Relaxed structures: RuNiSi4

In RuNiSi4, every Si atom was replaced by Al or Ge. Each began in the structure of RuNiSi4, and the atoms and the lattice relaxed within its symmetry.

RuNiGe4 (R-3m), relaxed in PBE (CP2K):
{"group": "R-3m", "cell": {"a": 4.135, "c": 20.491}, "sites": [["Ge", "6c", 0, 0, 0.1217], ["Ge", "6c", 0, 0, 0.3737], ["Ni", "3a", 0, 0, 0], ["Ru", "3b", 0, 0, 0.5]]}

RuNiAl4 (R-3m), held on the lattice of RuNiSi4, relaxed in PBEsol (VASP):
{"group": "R-3m", "cell": {"a": 3.862, "c": 19.38}, "sites": [["Al", "6c", 0, 0, 0.1205], ["Al", "6c", 0, 0, 0.3724], ["Ni", "3a", 0, 0, 0], ["Ru", "3b", 0, 0, 0.5]]}
